Relaxed structures: Fe7Ga

In Fe7Ga, every Fe atom was replaced by Cr, Mn, Co or Ni. Each began in the structure of Fe7Ga, and the atoms and the lattice relaxed within its symmetry.

Fe7Ga (I4/mmm), spin-polarized, relaxed in PBEsol:
{"group": "I4/mmm", "cell": {"a": 3.989, "c": 11.307}, "sites": [["Fe", "2a", 0, 0, 0], ["Fe", "4e", 0, 0, 0.251], ["Fe", "8g", 0, 0.5, 0.1293], ["Ga", "2b", 0, 0, 0.5]]}

Fe7Ga (I4/mmm), spin-polarized, relaxed in HSEsol (doubtful):
{"group": "I4/mmm", "cell": {"a": 4.065, "c": 11.771}, "sites": [["Fe", "2a", 0, 0, 0], ["Fe", "4e", 0, 0, 0.2475], ["Fe", "8g", 0, 0.5, 0.1268], ["Ga", "2b", 0, 0, 0.5]]}

Cr7Ga (I4/mmm), spin-polarized, relaxed in r2SCAN (doubtful):
{"group": "I4/mmm", "cell": {"a": 4.21, "c": 11.911}, "sites": [["Cr", "2a", 0, 0, 0], ["Cr", "4e", 0, 0, 0.2521], ["Cr", "8g", 0, 0.5, 0.1282], ["Ga", "2b", 0, 0, 0.5]]}

Co7Ga (I4/mmm), spin-polarized, relaxed in r2SCAN (doubtful):
{"group": "I4/mmm", "cell": {"a": 3.553, "c": 14.216}, "sites": [["Co", "2a", 0, 0, 0], ["Co", "4e", 0, 0, 0.2513], ["Co", "8g", 0, 0.5, 0.1294], ["Ga", "2b", 0, 0, 0.5]]}

Co7Ga (I4/mmm), spin-polarized, relaxed in HSE06 (doubtful):
{"group": "I4/mmm", "cell": {"a": 3.586, "c": 14.51}, "sites": [["Co", "2a", 0, 0, 0], ["Co", "4e", 0, 0, 0.2492], ["Co", "8g", 0, 0.5, 0.1283], ["Ga", "2b", 0, 0, 0.5]]}

Co7Ga (I4/mmm), spin-polarized, relaxed in HSEsol (doubtful):
{"group": "I4/mmm", "cell": {"a": 3.54, "c": 14.291}, "sites": [["Co", "2a", 0, 0, 0], ["Co", "4e", 0, 0, 0.2497], ["Co", "8g", 0, 0.5, 0.1285], ["Ga", "2b", 0, 0, 0.5]]}

Ni7Ga (I4/mmm), spin-polarized, relaxed in r2SCAN (doubtful):
{"group": "I4/mmm", "cell": {"a": 3.511, "c": 14.033}, "sites": [["Ga", "2b", 0, 0, 0.5], ["Ni", "2a", 0, 0, 0], ["Ni", "4e", 0, 0, 0.2487], ["Ni", "8g", 0, 0.5, 0.1278]]}

Ni7Ga (I4/mmm), spin-polarized, relaxed in HSE06 (doubtful):
{"group": "I4/mmm", "cell": {"a": 3.524, "c": 14.344}, "sites": [["Ga", "2b", 0, 0, 0.5], ["Ni", "2a", 0, 0, 0], ["Ni", "4e", 0, 0, 0.2494], ["Ni", "8g", 0, 0.5, 0.1272]]}

Ni7Ga (I4/mmm), spin-polarized, relaxed in HSEsol (doubtful):
{"group": "I4/mmm", "cell": {"a": 3.484, "c": 14.129}, "sites": [["Ga", "2b", 0, 0, 0.5], ["Ni", "2a", 0, 0, 0], ["Ni", "4e", 0, 0, 0.249], ["Ni", "8g", 0, 0.5, 0.1271]]}

Ni7Ga (I4/mmm), held on the lattice of Fe7Ga, spin-polarized, relaxed in PBEsol:
{"group": "I4/mmm", "cell": {"a": 3.989, "c": 11.307}, "sites": [["Ga", "2b", 0, 0, 0.5], ["Ni", "2a", 0, 0, 0], ["Ni", "4e", 0, 0, 0.2469], ["Ni", "8g", 0, 0.5, 0.1273]]}

Ni7Ga (I4/mmm), held on the lattice of Fe7Ga, spin-polarized, relaxed in r2SCAN (doubtful):
{"group": "I4/mmm", "cell": {"a": 4.065, "c": 11.506}, "sites": [["Ga", "2b", 0, 0, 0.5], ["Ni", "2a", 0, 0, 0], ["Ni", "4e", 0, 0, 0.2473], ["Ni", "8g", 0, 0.5, 0.1285]]}

Ni7Ga (I4/mmm), held on the lattice of Fe7Ga, spin-polarized, relaxed in HSE06 (doubtful):
{"group": "I4/mmm", "cell": {"a": 4.117, "c": 11.932}, "sites": [["Ga", "2b", 0, 0, 0.5], ["Ni", "2a", 0, 0, 0], ["Ni", "4e", 0, 0, 0.2495], ["Ni", "8g", 0, 0.5, 0.1254]]}

Ni7Ga (I4/mmm), held on the lattice of Fe7Ga, spin-polarized, relaxed in HSEsol (doubtful):
{"group": "I4/mmm", "cell": {"a": 4.063, "c": 11.774}, "sites": [["Ga", "2b", 0, 0, 0.5], ["Ni", "2a", 0, 0, 0], ["Ni", "4e", 0, 0, 0.249], ["Ni", "8g", 0, 0.5, 0.1259]]}
